Relaxed structures from a DFT study of Si on Ga's site in ZnInGaO4 (R3m)

They can include metastable forms and reference structures, such as a clean host or a free molecule. Learned potentials proposed many of the starting structures, and made any amorphous part.

A periodic cell (Ga8In9O36SiZn9, charge +1), relaxed in r2SCAN:
63
Lattice="-4.966 -8.6013 0 4.966 -8.6013 0 -1.6553 -4.7785 8.5883" pbc="T T T"
O -3.31 -9.561 0.54
O 1.655 -6.694 0.545
O 0.031 -15.28 0.57
O -1.624 -12.41 0.568
O 0.001 -9.598 0.569
O 3.312 -9.596 0.57
O -1.687 -6.68 0.577
O -0.029 -3.807 0.578
O 1.657 -12.431 0.728
O -0.004 -17.203 2.502
Ga 0.005 -15.273 2.515
O -1.656 -14.338 2.499
O 1.658 -14.147 2.536
Ga -1.634 -12.433 2.521
O 0.165 -11.567 2.532
O 3.146 -11.569 2.537
O -3.307 -11.481 2.498
Ga -3.307 -9.562 2.506
Ga 0.016 -9.574 2.521
Ga 3.295 -9.574 2.514
O -1.645 -8.601 2.497
O 1.656 -8.603 2.502
Ga -1.658 -6.673 2.524
Ga 1.655 -6.692 2.516
O 0.002 -5.737 2.508
Ga -0.018 -3.832 2.525
Si 1.655 -12.426 2.551
O -1.66 -18.186 4.448
O 0.02 -15.275 4.448
O 1.652 -12.423 4.355
O -3.312 -15.292 4.473
O -4.982 -12.409 4.462
O -1.635 -12.409 4.457
O -3.304 -9.562 4.458
O -0.004 -9.584 4.456
O -1.677 -6.684 4.461
In 0.001 -17.203 5.499
In -1.656 -14.333 5.537
In 1.653 -14.331 5.548
In -3.309 -11.462 5.542
In 3.307 -11.468 5.548
In -1.661 -8.605 5.541
In 1.652 -8.602 5.537
In -0.002 -5.732 5.55
In -0.001 -11.469 5.559
O -1.638 -16.258 6.593
O -3.308 -13.37 6.604
O 0.007 -13.378 6.602
O -4.971 -10.491 6.603
O -1.66 -10.509 6.617
O 1.657 -10.52 6.603
O -3.332 -7.652 6.604
O -0.007 -7.653 6.604
O -1.674 -4.768 6.602
Zn -3.306 -19.115 8.585
Zn 0.003 -19.09 8.556
Zn -1.629 -16.266 8.554
Zn 1.631 -16.269 8.557
Zn -3.307 -13.381 8.583
Zn 0.001 -13.39 8.583
Zn -1.663 -10.512 8.587
Zn -0.001 -7.654 8.583
Zn -1.656 -4.782 8.586

A periodic cell (Ga24In25O100SiZn25, charge +1), relaxed in r2SCAN:
175
Lattice="-8.2766 -4.7785 8.5883 0 9.557 8.5883 -8.2766 4.7785 -8.5883" pbc="T T T"
Ga -9.933 3.822 -6.068
Ga -6.62 3.822 -6.068
O -8.276 4.778 -6.073
Ga -8.276 6.692 -6.068
O -9.938 3.82 -4.114
O -6.617 3.82 -4.114
O -8.277 6.696 -4.114
In -8.278 4.779 -3.075
In -13.245 1.911 -3.037
In -9.936 1.911 -3.04
In -6.62 1.911 -3.04
In -3.31 1.911 -3.037
In -11.59 4.776 -3.039
In -4.965 4.777 -3.04
In -9.931 7.648 -3.04
In -6.623 7.648 -3.04
In -8.278 10.515 -3.036
O -11.583 2.869 -1.967
O -8.278 2.885 -1.973
O -4.972 2.87 -1.968
O -9.917 5.725 -1.972
O -6.638 5.726 -1.972
O -8.277 8.596 -1.968
Zn -9.928 0.007 -0.007
Zn -6.625 0.006 -0.007
Zn -11.582 2.871 0.001
Zn -8.276 2.892 -0.026
Zn -4.971 2.87 -0.001
Zn -13.234 5.733 -0.005
Zn -9.909 5.72 -0.025
Zn -6.645 5.719 -0.026
Zn -3.318 5.734 -0.006
Zn -11.582 8.593 -0.005
Zn -8.277 8.594 0
Zn -4.971 8.594 -0.006
O -13.235 1.916 0.556
O -9.899 1.934 0.582
O -6.653 1.933 0.581
O -3.318 1.916 0.556
O -11.551 4.795 0.582
O -5.001 4.795 0.582
O -9.928 7.606 0.582
O -6.625 7.605 0.582
O -8.277 10.503 0.556
O -8.276 4.777 0.721
Ga -11.584 -0.953 2.525
Ga -8.276 -0.956 2.526
Ga -4.968 -0.953 2.525
O -13.242 0.001 2.509
O -9.925 0.019 2.507
O -6.627 0.019 2.507
O -3.311 0.001 2.51
Ga -13.248 1.908 2.525
Ga -9.934 1.931 2.531
Ga -6.618 1.931 2.531
Ga -3.304 1.908 2.525
O -14.896 2.867 2.509
O -11.59 2.865 2.508
O -4.963 2.865 2.509
O -1.656 2.867 2.51
O -8.275 3.061 2.533
Ga -14.893 4.779 2.525
Ga -11.57 4.765 2.531
Ga -4.981 4.765 2.531
Ga -1.659 4.779 2.525
O -9.763 5.636 2.53
O -6.789 5.634 2.532
O -13.221 5.729 2.506
O -3.33 5.729 2.507
Ga -13.242 7.645 2.525
Ga -9.912 7.637 2.531
Ga -6.64 7.637 2.531
Ga -3.311 7.645 2.525
O -11.572 8.585 2.506
O -8.277 8.604 2.509
O -4.98 8.585 2.506
Ga -11.586 10.508 2.525
Ga -8.277 10.519 2.525
Ga -4.967 10.508 2.525
O -9.931 11.467 2.509
O -6.622 11.467 2.509
Si -8.276 4.777 2.551
O -8.277 4.778 4.352
O -11.586 -0.953 4.477
O -8.278 -0.954 4.476
O -4.969 -0.953 4.477
O -13.242 1.913 4.48
O -9.911 1.925 4.461
O -6.643 1.924 4.462
O -3.312 1.912 4.48
O -14.895 4.78 4.477
O -11.565 4.79 4.461
O -4.989 4.79 4.462
O -1.659 4.78 4.477
O -13.242 7.645 4.475
O -9.932 7.62 4.461
O -6.623 7.62 4.461
O -3.313 7.645 4.476
O -11.587 10.509 4.477
O -8.278 10.511 4.48
O -4.968 10.509 4.477
In -8.277 -2.87 5.548
In -9.93 -0.003 5.55
In -11.586 2.868 5.547
In -4.968 2.868 5.548
In -14.902 8.603 5.548
In -8.277 8.599 5.547
In -4.963 8.6 5.55
In -1.653 8.603 5.548
In -6.625 -0.003 5.551
In -8.278 2.868 5.551
In -13.244 5.739 5.55
In -9.932 5.734 5.553
In -6.623 5.734 5.551
In -3.31 5.738 5.551
In -11.593 8.6 5.55
O -9.933 -1.911 6.608
O -6.622 -1.911 6.609
O -11.585 0.961 6.609
O -8.278 0.959 6.608
O -4.969 0.96 6.61
O -13.237 3.823 6.609
O -9.915 3.833 6.594
O -6.639 3.833 6.593
O -3.317 3.823 6.61
O -14.899 6.69 6.609
O -11.586 6.689 6.609
O -8.278 6.67 6.594
O -4.97 6.689 6.608
O -1.656 6.69 6.609
O -13.244 9.557 6.609
O -9.93 9.552 6.608
O -6.625 9.552 6.608
O -3.312 9.557 6.609
Zn -9.932 -1.912 8.577
Zn -6.621 -1.912 8.578
Zn -8.277 0.952 8.582
Zn -9.931 3.824 8.578
Zn -6.623 3.824 8.578
Zn -14.9 6.69 8.577
Zn -11.592 6.692 8.582
Zn -8.277 6.688 8.578
Zn -4.963 6.692 8.582
Zn -1.655 6.69 8.578
Zn -13.244 9.558 8.577
Zn -3.31 9.558 8.577
O -8.277 -2.866 9.142
O -9.941 0.002 9.144
O -6.612 0.002 9.144
O -11.588 2.867 9.141
O -8.277 2.867 9.139
O -4.966 2.867 9.142
O -13.247 5.725 9.144
O -9.933 5.735 9.138
O -6.621 5.735 9.139
O -3.308 5.725 9.144
O -14.898 8.601 9.142
O -11.582 8.609 9.144
O -8.277 8.602 9.141
O -4.972 8.608 9.144
O -1.656 8.601 9.143
O -8.276 0.952 11.092
Ga -8.276 2.866 11.113
O -9.933 3.821 11.091
O -6.619 3.821 11.091
Ga -9.932 5.734 11.113
Ga -6.621 5.734 11.113
O -11.59 6.691 11.091
O -8.276 6.692 11.091
O -4.963 6.691 11.092
O -8.277 2.865 13.063
O -9.935 5.736 13.063
O -6.62 5.735 13.063
O -8.278 4.779 15.196
Zn -8.277 4.779 17.164

A periodic cell (Ga8In9O36SiZn9, charge +1), relaxed in HSE06:
63
Lattice="-4.966 -8.6013 0 4.966 -8.6013 0 -1.6553 -4.7785 8.5883" pbc="T T T"
O -3.314 -9.558 0.549
O 0.026 -15.28 0.579
O -1.628 -12.41 0.576
O -0.001 -9.592 0.576
O 3.311 -9.59 0.579
O -1.686 -6.678 0.585
O 1.653 -6.692 0.55
O -0.028 -3.806 0.585
O 1.654 -12.426 0.718
O -0.002 -17.203 2.51
Ga -0.007 -15.273 2.52
O -1.661 -14.341 2.506
O 1.659 -14.147 2.537
Ga -1.641 -12.442 2.524
Si 1.657 -12.426 2.543
O 0.167 -11.567 2.532
O 3.148 -11.568 2.536
O -3.307 -11.479 2.504
Ga -3.305 -9.562 2.513
Ga 0.022 -9.563 2.524
Ga 3.289 -9.562 2.52
O -1.646 -8.601 2.504
O 1.656 -8.596 2.507
Ga -1.645 -6.674 2.528
Ga 1.656 -6.692 2.522
O 0.008 -5.741 2.513
Ga -0.01 -3.843 2.528
O 1.654 -12.427 4.348
O -1.653 -18.185 4.449
O 0.022 -15.283 4.45
O -3.308 -15.295 4.481
O -4.981 -12.41 4.462
O -1.636 -12.411 4.457
O -3.304 -9.563 4.466
O -0.004 -9.584 4.456
O -1.677 -6.688 4.462
In 0.005 -17.208 5.503
In -1.652 -14.334 5.536
In 1.653 -14.34 5.541
In -3.31 -11.462 5.541
In 3.311 -11.467 5.542
In -1.661 -8.607 5.54
In 1.654 -8.608 5.535
In -0.003 -5.735 5.546
In -0.004 -11.467 5.551
O -1.638 -16.258 6.585
O -3.308 -13.371 6.592
O 0.014 -13.375 6.587
O -4.971 -10.495 6.601
O -1.662 -10.511 6.606
O 1.657 -10.529 6.587
O -3.33 -7.653 6.6
O -0.007 -7.654 6.592
O -1.68 -4.766 6.586
Zn 0 -19.095 8.56
Zn -1.639 -16.259 8.553
Zn 1.636 -16.261 8.559
Zn -3.312 -13.379 8.582
Zn -0.001 -13.385 8.579
Zn -1.665 -10.51 8.584
Zn 1.657 -10.513 8.58
Zn -0.003 -7.649 8.582
Zn -1.658 -4.78 8.582

A periodic cell (Ga8In9O36SiZn9, net moment 1 μB), relaxed in HSE06:
63
Lattice="-4.966 -8.6013 0 4.966 -8.6013 0 -1.6553 -4.7785 8.5883" pbc="T T T"
O -3.307 -9.557 0.545
O 1.661 -6.691 0.548
O 0.035 -15.278 0.576
O -1.619 -12.409 0.571
O 0.007 -9.593 0.572
O 3.319 -9.591 0.576
O -1.681 -6.675 0.581
O -0.024 -3.805 0.581
O 1.66 -12.425 0.718
O 0.002 -17.201 2.507
Ga 0.001 -15.271 2.519
O -1.654 -14.338 2.499
O 1.664 -14.141 2.535
Ga -1.635 -12.438 2.523
Si 1.661 -12.424 2.545
O 0.174 -11.565 2.531
O 3.15 -11.568 2.534
O -3.302 -11.478 2.495
Ga -3.301 -9.559 2.512
Ga 0.026 -9.563 2.523
Ga 3.297 -9.563 2.519
O -1.64 -8.598 2.496
O 1.661 -8.596 2.499
Ga -1.642 -6.672 2.528
Ga 1.662 -6.69 2.522
O 0.012 -5.737 2.506
Ga -0.006 -3.838 2.527
O 1.659 -12.424 4.348
O -1.65 -18.185 4.449
O 0.028 -15.278 4.449
O -3.303 -15.293 4.478
O -4.975 -12.409 4.462
O -1.629 -12.409 4.457
O -3.296 -9.563 4.463
O 0.002 -9.582 4.457
O -1.67 -6.685 4.463
In 0.011 -17.206 5.5
In -1.647 -14.333 5.54
In 1.66 -14.338 5.547
In -3.303 -11.462 5.545
In 3.319 -11.466 5.547
In -1.654 -8.607 5.544
In 1.661 -8.605 5.54
In 0.002 -11.466 5.556
In 0.006 -5.732 5.552
O -1.629 -16.259 6.585
O -3.3 -13.37 6.597
O 0.021 -13.374 6.589
O -4.962 -10.492 6.6
O -1.655 -10.51 6.609
O 1.665 -10.528 6.589
O -3.324 -7.653 6.599
O 0 -7.653 6.596
O -1.672 -4.765 6.589
Zn -1.63 -16.259 8.549
Zn -3.302 -19.113 8.579
Zn 0.008 -19.092 8.556
Zn 1.641 -16.261 8.556
Zn -3.304 -13.378 8.584
Zn 0.006 -13.385 8.579
Zn -1.658 -10.509 8.585
Zn 0.004 -7.649 8.584
Zn -1.651 -4.779 8.581

A periodic cell (Ga8In9O36SiZn9, charge +1), relaxed in DD-RSH-CAM:
63
Lattice="-4.966 -8.6013 0 4.966 -8.6013 0 -1.6553 -4.7785 8.5883" pbc="T T T"
O 0.025 -15.28 0.592
O -1.629 -12.412 0.588
O -3.314 -9.558 0.564
O 0 -9.589 0.588
O 3.311 -9.588 0.592
O -1.684 -6.678 0.598
O 1.654 -6.692 0.562
O -0.027 -3.807 0.598
O 1.654 -12.426 0.728
O -0.002 -17.203 2.51
Ga -0.011 -15.272 2.526
O -1.662 -14.341 2.505
O 1.659 -14.144 2.534
Ga -1.642 -12.446 2.529
Si 1.657 -12.427 2.542
O 0.17 -11.569 2.53
O 3.145 -11.57 2.533
O -3.307 -11.479 2.504
Ga -3.306 -9.561 2.521
Ga 0.024 -9.56 2.529
Ga 3.286 -9.56 2.526
O -1.646 -8.602 2.504
O 1.656 -8.595 2.506
Ga -1.641 -6.673 2.533
Ga 1.656 -6.692 2.527
O 0.009 -5.742 2.512
Ga -0.009 -3.846 2.533
O 1.654 -12.427 4.339
O -1.652 -18.184 4.45
O -3.307 -15.295 4.482
O 0.021 -15.285 4.45
O -4.981 -12.411 4.462
O -1.637 -12.412 4.457
O -3.306 -9.562 4.469
O -0.004 -9.583 4.457
O -1.677 -6.688 4.462
In 0.005 -17.208 5.498
In -1.653 -14.334 5.527
In 1.653 -14.342 5.529
In -3.311 -11.464 5.532
In -0.005 -11.466 5.537
In 3.313 -11.466 5.529
In -1.661 -8.607 5.532
In 1.653 -8.607 5.526
In -0.002 -5.735 5.536
O -1.638 -16.258 6.578
O -3.309 -13.371 6.582
O 0.016 -13.374 6.572
O -4.971 -10.496 6.593
O -1.662 -10.511 6.594
O 1.657 -10.532 6.573
O -3.329 -7.653 6.593
O -0.007 -7.654 6.582
O -1.681 -4.765 6.572
Zn 0 -19.1 8.567
Zn -1.643 -16.256 8.56
Zn 1.641 -16.258 8.566
Zn -3.313 -13.38 8.587
Zn -0.001 -13.384 8.581
Zn -1.663 -10.51 8.587
Zn 1.657 -10.513 8.582
Zn -0.003 -7.647 8.587
Zn -1.657 -4.78 8.585

A periodic cell (Ga8In9O36SiZn9, net moment 1 μB), relaxed in DD-RSH-CAM:
63
Lattice="-4.966 -8.6013 0 4.966 -8.6013 0 -1.6553 -4.7785 8.5883" pbc="T T T"
Zn -3.307 -11.47 0
Zn -1.65 -8.6 0
Zn -0.001 -5.731 -0.001
O 0.034 -15.279 0.589
O -1.62 -12.411 0.584
O -3.308 -9.556 0.56
O 0.008 -9.591 0.585
O 3.319 -9.589 0.589
O -1.679 -6.675 0.594
O 1.662 -6.691 0.56
O -0.023 -3.806 0.593
O 1.66 -12.425 0.728
O 0.002 -17.201 2.507
Ga -0.003 -15.271 2.525
O -1.655 -14.338 2.498
O 1.664 -14.138 2.532
Ga -1.636 -12.441 2.528
Si 1.661 -12.424 2.545
O 0.177 -11.567 2.528
O 3.147 -11.57 2.531
O -3.303 -11.477 2.496
Ga -3.301 -9.559 2.519
Ga 0.028 -9.561 2.529
Ga 3.294 -9.56 2.525
O -1.64 -8.598 2.497
O 1.661 -8.595 2.498
Ga -1.639 -6.671 2.533
Ga 1.662 -6.69 2.527
O 0.013 -5.738 2.505
Ga -0.005 -3.841 2.533
O 1.66 -12.424 4.339
O -1.649 -18.184 4.45
O 0.028 -15.28 4.45
O -3.302 -15.293 4.478
O -4.975 -12.409 4.462
O -1.63 -12.41 4.457
O -3.298 -9.562 4.466
O 0.002 -9.581 4.457
O -1.67 -6.685 4.462
In 0.011 -17.206 5.495
In -1.648 -14.333 5.531
In 1.66 -14.34 5.535
In -3.303 -11.464 5.536
In 0.001 -11.465 5.543
In 3.32 -11.466 5.535
In -1.654 -8.606 5.536
In 1.66 -8.603 5.531
In 0.007 -5.733 5.543
O -1.629 -16.258 6.578
O -3.3 -13.37 6.587
O 0.023 -13.373 6.575
O -4.962 -10.493 6.592
O -1.655 -10.51 6.597
O 1.665 -10.53 6.574
O -3.323 -7.653 6.591
O -0.001 -7.653 6.586
O -1.673 -4.765 6.575
Zn -3.302 -19.114 8.58
Zn -1.634 -16.257 8.555
Zn -6.616 -13.38 8.584
Zn 0.006 -13.384 8.58
Zn -4.959 -10.495 8.563
Zn -3.32 -7.657 8.562
